Relaxed structures: SnO

In SnO, every O atom was replaced by S or Se. Each began in the structure of SnO, and the atoms and the lattice relaxed within its symmetry.

SnS (Pmn21), relaxed in rev-vdW-DF2 (VASP):
{"group": "Pmn2_1", "cell": {"a": 4.112, "b": 5.846, "c": 4.121}, "sites": [["S", "2a", 0, 0.766, 0.6173], ["Sn", "2a", 0, 0.2417, 0.6327]]}

SnS (Pmn21), relaxed in r2SCAN+rVV10 (VASP) (doubtful: it relaxed to a cell whose proportions differ from the given one's by over 8%):
{"group": "Pmn2_1", "cell": {"a": 3.958, "b": 6.278, "c": 4.276}, "sites": [["S", "2a", 0, 0.8338, 0.5789], ["Sn", "2a", 0, 0.2404, 0.6711]]}
